Computed properties of Cs2KRbSeS (I212121)

Cs2KRbSeS was built from CsRbTe (F-43m) by replacing 50% of the Rb by K in an ordered pattern, then replacing Te by S, then replacing 50% of the S by Se in an ordered pattern.

How was it computed?
We optimised the atoms and lattice with plane-wave HSE06 in our DFT code, keeping the symmetry. We then ran r2SCAN+rVV10+SOC (our DFT code) on the result. For comparison we relaxed it with r2SCAN (our DFT code).

Computing times, on virtual CPUs of a shared Intel Xeon server
Method | k-points | One run
HSE06 (our DFT code) | 2×2×2 | 2.6 min on 1 CPU
r2SCAN (our DFT code) | 4×4×4 | 3.5 min on 1 CPU
r2SCAN+rVV10+SOC (our DFT code) | 4×4×4 | 2.9 min on 4 CPUs
HISS (our DFT code) | 2×2×2 | 3 min on 1 CPU
One run is the wall time to compute the 12-atom cell from scratch, at fixed geometry with those k-points, plus any analysis of its bands, orbitals and charges, which differs between methods. Semilocal runs correct the energies, forces and stresses of HSE06 (our DFT code) and HISS (our DFT code) for a coarse k-mesh, and a single run's time leaves them out.

The formation energy's elemental references include the S8 molecule. The HSE06 k-mesh is coarse, which can put its gap about 0.05 eV off.

Where are the atoms?
The crystal is orthorhombic (I212121). Its primitive cell in fractional coordinates:
a, b, c = 8.07, 8.067, 9.87 Å; α, β, γ = 114.12°, 114.13°, 90°
K 0.75 0.7531 0.5
K 0.25 0.2469 0.5
Rb 0.4942 0 0
Rb 0.0058 0.5 0
Se 0.8777 0.3777 0.2554
Se 0.6223 0.6223 0.7446
S 0.3767 0.8767 0.2533
S 0.1233 0.1233 0.7467
Cs 0.0089 0 0
Cs 0.4911 0.5 0
Cs 0.25 0.7616 0.5
Cs 0.75 0.2384 0.5

What is known of its stability?
At 0 K, HSE06 finds no imaginary vibration at the zone centre.

What does the calculation predict?
Property | HSE06 | r2SCAN | r2SCAN+rVV10+SOC
Band gap (eV) | 2.69 | 2.19 | 2.04
Formation energy (eV/atom) | −1.117 | −1.237 | n/a
Volume per atom (Å³) | 43.69 | 43.55 | n/a
Harmonic-mean electron mass (m_e) | n/a | 0.354 | n/a

Local-orbital LDA in the program CP2K disagrees on the volume per atom, giving 39.74 Å³.